Relaxed structures: MgCdZn2O4

The amount of Fe in MgCdZn2O4 was varied, by putting it in place of one Zn atom in cells of 32 and 16 atoms. In each cell the atoms and the lattice relaxed.

Fe substituting for Zn in MgCdZn2O4 (Amm2), 12.5% Fe, spin-polarized, relaxed in PBE (VASP):
32
Lattice="0 7.9898 0.0103 0 -0.0108 -8.3837 -6.715 3.9895 -4.1867" pbc="T T T"
Cd -5.048 3.974 -11.056
Mg -5.037 7.978 -9.927
O -3.377 3.98 -9.704
O -1.676 1.487 -8.55
O -5.071 6.445 -8.536
O -1.679 6.477 -8.546
O -5.039 9.471 -8.545
Zn -3.354 2.541 -8.322
Zn 0 2.547 -8.324
Zn -3.34 5.404 -8.315
Zn 0 5.41 -8.317
Cd -1.667 7.975 -6.859
O -3.358 3.979 -6.817
O 0 3.978 -6.816
Cd -5.027 8.005 -6.84
Mg -5.033 3.995 -5.732
Mg -1.678 3.989 -5.74
O 0 0.054 -5.466
O -3.338 7.98 -5.507
O -5.039 5.487 -4.353
O -1.676 5.481 -4.358
O -1.644 2.456 -4.349
O -5.036 10.477 -4.349
Fe 0 1.464 -4.12
Zn -3.361 6.541 -4.125
Zn 0 6.536 -4.125
Zn -3.375 9.405 -4.118
O 0 0.04 -2.66
Cd -1.688 4.016 -2.653
O -3.357 7.979 -2.62
Mg -1.682 7.995 -1.535
O 0 3.993 -1.324

Fe substituting for Zn in MgCdZn2O4 (Amm2), 25% Fe, spin-polarized, relaxed in PBE (VASP):
16
Lattice="3.3583 -3.9961 4.1852 -3.3583 3.9994 4.1883 -3.3583 -3.9994 -4.1883" pbc="T T T"
O -3.358 -3.963 -1.267
O -5.027 -1.527 -0.182
O -1.69 -1.527 -0.182
Zn 0 -5.45 0.052
Zn 0 -2.592 0.055
Fe -3.358 -2.493 0.062
O -3.358 -3.976 1.533
Cd -5.052 0.007 1.53
Cd -1.665 0.007 1.53
O 0 -4 1.555
Mg -1.682 -3.985 2.629
Mg 1.682 -3.985 2.629
O -3.358 -0.013 2.857
O -1.68 -2.511 4.023
O 1.68 -2.511 4.023
Zn 0 -1.449 4.259
